Ti3Ir2NiSi3 (P-62m)

Ti3Ir2NiSi3 was built from Ti3Ir2NiGa3 (P-62m) by replacing Ga by Si.

Our DFT code relaxed the cell in r2SCAN, with our DFT code's soft PAW datasets, plane waves to 500 eV, Gaussian smearing of 0.1 eV. A copy was also relaxed with the hybrid HSE06 (our DFT code) and the machine-learned potential MACE-MPA-0.

Computing times, on virtual CPUs of a shared AMD EPYC server
Method | k-points | One run
r2SCAN (our DFT code) | 5×5×10 | 44 s on 1 CPU
MVS (VASP) | 5×5×10 | not given
r2SCAN+rVV10 (our DFT code) | 5×5×10 | 29 s on 1 CPU
HSE06 (our DFT code) | 5×5×10 | 69 s on 4 CPUs
MACE-MPA-0 | n/a | under 1 s on 1 CPU
One run is the wall time to compute the 9-atom cell from scratch, at fixed geometry with those k-points, plus any analysis of its bands, orbitals and charges, which differs between methods.

The properties listed below are for a state with no moment on Ni. HSE06 tends to make a metal's bands too wide and its moments too large, so a GGA is often nearer to measurement. The density of states is a broadened average over interpolated bands, and can be 20% or more from the value at the Fermi level itself.

The crystal is hexagonal, P-62m (No. 189), with a = 7.028 Å, c = 2.910 Å. Its sites are Ti 3f (0, 0.3638, 0); Ni 1a (0, 0, 0); Si 3g (0, 0.7183, 1/2); Ir 2d (1/3, 2/3, 1/2).

Formation energy (eV/atom): r2SCAN gives −0.803, HSE06 gives −0.874, MACE-MPA-0 gives −0.840
Volume per atom (Å³): r2SCAN gives 13.83, HSE06 gives 13.69, MACE-MPA-0 gives 13.98
Bulk modulus (GPa): r2SCAN gives 209, MACE-MPA-0 gives 175
Density of states within 0.4 eV of E_F (states/eV per atom): r2SCAN gives 0.65, HSE06 gives 0.48
Shear modulus (GPa): r2SCAN gives 73, MACE-MPA-0 gives 73
Debye temperature from elasticity (K): r2SCAN gives 399, MACE-MPA-0 gives 397

It has no band gap in r2SCAN. It has none in HSE06 either.

At 0 K, PBEsol in our DFT code finds no imaginary vibration at the zone centre.